Relaxed structures: HgSe

Films of HgSe with (10-10) faces were cut to different thicknesses. Each has the bulk's composition, and bare surfaces. The in-plane lattice was held at the bulk's, and all atoms relaxed.

The (10-10) surface of HgSe (P63mc), 3.8 Å film, relaxed in PBEsol (VASP):
4
Lattice="7.1047 0 0 0 4.3458 0 0 0 14.2545" pbc="T T F"
Se 2.488 1.086 6.169
Hg 3.728 3.259 6.932
Hg 0.176 1.086 7.323
Se 6.041 3.259 8.085

The (10-10) surface of HgSe (P63mc), 7.5 Å film, relaxed in PBEsol (VASP):
8
Lattice="7.1047 0 0 0 4.3458 0 0 0 18.0181" pbc="T T F"
Se 2.716 1.086 6.271
Hg 0.333 1.086 7.176
Hg 3.289 3.259 7.638
Se 6.096 3.259 7.801
Se 2.544 3.259 10.217
Hg 6.842 3.259 10.38
Hg 3.885 1.086 10.842
Se 6.268 1.086 11.747

The (10-10) surface of HgSe (P63mc), 11.3 Å film, relaxed in PBEsol (VASP):
12
Lattice="7.1047 0 0 0 4.3458 0 0 0 21.7817" pbc="T T F"
Se 2.725 1.086 6.264
Hg 0.344 1.086 7.169
Hg 3.348 3.259 7.605
Se 6.117 3.259 7.818
Se 2.621 3.259 10.189
Hg 7.047 3.259 10.346
Hg 3.495 1.086 11.436
Se 6.173 1.086 11.593
Se 2.565 1.086 13.963
Hg 6.9 1.086 14.176
Hg 3.897 3.259 14.613
Se 6.277 3.259 15.518

The (10-10) surface of HgSe (P63mc), 15.1 Å film, relaxed in PBEsol (VASP):
16
Lattice="7.1047 0 0 0 4.3458 0 0 0 25.5452" pbc="T T F"
Se 2.744 1.086 6.279
Hg 0.354 1.086 7.158
Hg 3.341 3.259 7.635
Se 6.122 3.259 7.796
Se 2.629 3.259 10.214
Hg 7.05 3.259 10.313
Hg 3.534 1.086 11.439
Se 6.197 1.086 11.577
Se 2.645 1.086 13.968
Hg 7.086 1.086 14.106
Hg 3.498 3.259 15.232
Se 6.182 3.259 15.331
Se 2.569 3.259 17.749
Hg 6.893 3.259 17.91
Hg 3.907 1.086 18.387
Se 6.296 1.086 19.266
